Relaxed structures: Ca2Y2AgAuTe6

Biaxial strain was applied to Ca2Y2AgAuTe6 in the (001) plane. Positive strain is tensile. Indices refer to the conventional cell of the ordered crystal (Amm2). The atoms and the rest of the lattice relaxed, so that the only stress is the imposed one.

Ca2Y2AgAuTe6 (Amm2), -2% biaxial strain in the (001) plane, relaxed in r2SCAN:
{"group": "Amm2", "cell": {"a": 11.199, "b": 4.217, "c": 14.719}, "sites": [["Ag", "2a", 0, 0, 0.5258], ["Au", "2b", 0.5, 0, 0.4714], ["Ca", "2a", 0, 0, 0.2344], ["Ca", "2b", 0.5, 0, 0.7691], ["Te", "2a", 0, 0, 0.9015], ["Te", "2b", 0.5, 0, 0.0978], ["Te", "4c", 0.1899, 0, 0.6459], ["Te", "4c", 0.3104, 0, 0.3537], ["Y", "4c", 0.2534, 0, 0.0004]]}

Ca2Y2AgAuTe6 (Amm2), -2% biaxial strain in the (001) plane, relaxed in PBEsol:
{"group": "Amm2", "cell": {"a": 10.945, "b": 4.149, "c": 14.495}, "sites": [["Ag", "2a", 0, 0, 0.5279], ["Au", "2b", 0.5, 0, 0.4701], ["Ca", "2a", 0, 0, 0.2333], ["Ca", "2b", 0.5, 0, 0.77], ["Te", "2a", 0, 0, 0.9017], ["Te", "2b", 0.5, 0, 0.0984], ["Te", "4c", 0.193, 0, 0.6488], ["Te", "4c", 0.3071, 0, 0.3505], ["Y", "4c", 0.2531, 0, 0]]}

Ca2Y2AgAuTe6 (Amm2), -1% biaxial strain in the (001) plane, relaxed in r2SCAN:
{"group": "Amm2", "cell": {"a": 11.313, "b": 4.26, "c": 14.602}, "sites": [["Ag", "2a", 0, 0, 0.5252], ["Au", "2b", 0.5, 0, 0.4715], ["Ca", "2a", 0, 0, 0.2339], ["Ca", "2b", 0.5, 0, 0.77], ["Te", "2a", 0, 0, 0.9013], ["Te", "2b", 0.5, 0, 0.0978], ["Te", "4c", 0.1891, 0, 0.6456], ["Te", "4c", 0.311, 0, 0.3541], ["Y", "4c", 0.2535, 0, 0.0005]]}

Ca2Y2AgAuTe6 (Amm2), -1% biaxial strain in the (001) plane, relaxed in PBEsol:
{"group": "Amm2", "cell": {"a": 11.056, "b": 4.192, "c": 14.373}, "sites": [["Ag", "2a", 0, 0, 0.5273], ["Au", "2b", 0.5, 0, 0.4703], ["Ca", "2a", 0, 0, 0.2326], ["Ca", "2b", 0.5, 0, 0.7709], ["Te", "2a", 0, 0, 0.9016], ["Te", "2b", 0.5, 0, 0.0983], ["Te", "4c", 0.1921, 0, 0.6485], ["Te", "4c", 0.3078, 0, 0.3508], ["Y", "4c", 0.2531, 0, 0.0001]]}

Ca2Y2AgAuTe6 (Amm2), +1% biaxial strain in the (001) plane, relaxed in r2SCAN:
{"group": "Amm2", "cell": {"a": 11.542, "b": 4.346, "c": 14.368}, "sites": [["Ag", "2a", 0, 0, 0.524], ["Au", "2b", 0.5, 0, 0.4714], ["Ca", "2a", 0, 0, 0.2329], ["Ca", "2b", 0.5, 0, 0.7716], ["Te", "2a", 0, 0, 0.901], ["Te", "2b", 0.5, 0, 0.0977], ["Te", "4c", 0.1875, 0, 0.6449], ["Te", "4c", 0.3121, 0, 0.3548], ["Y", "4c", 0.2535, 0, 0.0009]]}

Ca2Y2AgAuTe6 (Amm2), +1% biaxial strain in the (001) plane, relaxed in PBEsol:
{"group": "Amm2", "cell": {"a": 11.28, "b": 4.277, "c": 14.13}, "sites": [["Ag", "2a", 0, 0, 0.5262], ["Au", "2b", 0.5, 0, 0.4705], ["Ca", "2a", 0, 0, 0.2314], ["Ca", "2b", 0.5, 0, 0.7727], ["Te", "2a", 0, 0, 0.9014], ["Te", "2b", 0.5, 0, 0.0981], ["Te", "4c", 0.1904, 0, 0.6479], ["Te", "4c", 0.3091, 0, 0.3515], ["Y", "4c", 0.2531, 0, 0.0004]]}

Ca2Y2AgAuTe6 (Amm2), +2% biaxial strain in the (001) plane, relaxed in r2SCAN:
{"group": "Amm2", "cell": {"a": 11.656, "b": 4.389, "c": 14.251}, "sites": [["Ag", "2a", 0, 0, 0.5235], ["Au", "2b", 0.5, 0, 0.4712], ["Ca", "2a", 0, 0, 0.2325], ["Ca", "2b", 0.5, 0, 0.7724], ["Te", "2a", 0, 0, 0.901], ["Te", "2b", 0.5, 0, 0.0976], ["Te", "4c", 0.1867, 0, 0.6446], ["Te", "4c", 0.3125, 0, 0.3552], ["Y", "4c", 0.2536, 0, 0.0011]]}

Ca2Y2AgAuTe6 (Amm2), +2% biaxial strain in the (001) plane, relaxed in PBEsol:
{"group": "Amm2", "cell": {"a": 11.391, "b": 4.319, "c": 14.009}, "sites": [["Ag", "2a", 0, 0, 0.5256], ["Au", "2b", 0.5, 0, 0.4705], ["Ca", "2a", 0, 0, 0.2309], ["Ca", "2b", 0.5, 0, 0.7735], ["Te", "2a", 0, 0, 0.9014], ["Te", "2b", 0.5, 0, 0.0979], ["Te", "4c", 0.1895, 0, 0.6477], ["Te", "4c", 0.3097, 0, 0.3518], ["Y", "4c", 0.2531, 0, 0.0006]]}

Ca2Y2AgAuTe6 (Amm2), +2% biaxial strain in the (001) plane, other dimensions held, relaxed in r2SCAN:
{"group": "Amm2", "cell": {"a": 11.656, "b": 4.389, "c": 14.485}, "sites": [["Ag", "2a", 0, 0, 0.5224], ["Au", "2b", 0.5, 0, 0.4724], ["Ca", "2a", 0, 0, 0.2328], ["Ca", "2b", 0.5, 0, 0.7726], ["Te", "2a", 0, 0, 0.901], ["Te", "2b", 0.5, 0, 0.0972], ["Te", "4c", 0.1862, 0, 0.6431], ["Te", "4c", 0.3134, 0, 0.3566], ["Y", "4c", 0.2538, 0, 0.0011]]}

Ca2Y2AgAuTe6 (Amm2), +2% biaxial strain in the (001) plane, other dimensions held, relaxed in PBEsol:
{"group": "Amm2", "cell": {"a": 11.391, "b": 4.319, "c": 14.251}, "sites": [["Ag", "2a", 0, 0, 0.5248], ["Au", "2b", 0.5, 0, 0.4715], ["Ca", "2a", 0, 0, 0.2312], ["Ca", "2b", 0.5, 0, 0.7735], ["Te", "2a", 0, 0, 0.9017], ["Te", "2b", 0.5, 0, 0.0973], ["Te", "4c", 0.189, 0, 0.6462], ["Te", "4c", 0.3105, 0, 0.3532], ["Y", "4c", 0.2532, 0, 0.0006]]}
